Orthorhombic ZrNiSb from first principles

This crystal was modelled from ZrNiBi (Cmcm) by replacing Bi by Sb.

How was it computed?
The geometry is from r2SCAN+D3(BJ) (VASP, 450 eV cutoff) under symmetry constraints. Single-point runs followed with revTPSS (VASP).

Computing times, on virtual CPUs of a shared Intel Xeon server
Method | k-points | One run
r2SCAN+D3(BJ) (VASP) | 10×9×10 | not given
r2SCAN+D3(BJ) (GPAW) | 10×9×10 | 16 min on 8 CPUs
revTPSS (VASP) | 10×9×10 | not given
SCAN+rVV10 (VASP) | 10×9×10 | not given
PBEsol+DMFT (w2dynamics) | 12×8×12 | not given
One run is the wall time to compute the 6-atom cell from scratch, at fixed geometry with those k-points, plus any analysis of its bands, orbitals and charges, which differs between methods. DMFT's k-points and times are for primitive cells, which can have fewer atoms, and one run covers its bands and all the iterations of its loop.

The properties listed below are for a state with no moment on Ni. The density of states is a broadened average over interpolated bands, and can be 20% or more from the value at the Fermi level itself.

What does the calculation predict?
Method | Formation energy (eV/atom) | Volume per atom (Å³) | Density of states at E_F (states/eV per atom)
r2SCAN+D3(BJ) | −0.474 | 20.45 | 0.65
revTPSS | n/a | n/a | 0.72

It has no band gap in r2SCAN+D3(BJ), and the states at the Fermi level are mainly Zr d and Ni d. Dynamical mean-field theory (PBEsol+DMFT in w2dynamics; U = 8.5 eV and J = 0.93 eV on Ni d; a static U of 2 eV on Sb p) describes the paramagnet at 600 K. Such results depend on U and J, and some true Mott insulators stay metals. The paramagnet is a Fermi liquid. It has a mass enhancement of 1.1 and no large unscreened d moment.

Where are the atoms?
data_ZrNiSb
_symmetry_space_group_name_H-M 'Cmcm'
_symmetry_Int_Tables_number 63
_cell_length_a 3.191
_cell_length_b 18.953
_cell_length_c 4.057
_cell_angle_alpha 90
_cell_angle_beta 90
_cell_angle_gamma 90
loop_
_atom_site_label
_atom_site_fract_x
_atom_site_fract_y
_atom_site_fract_z
Ni1 0 0.535 0.25
Zr1 0 0.0788 0.75
Sb1 0 0.6724 0.25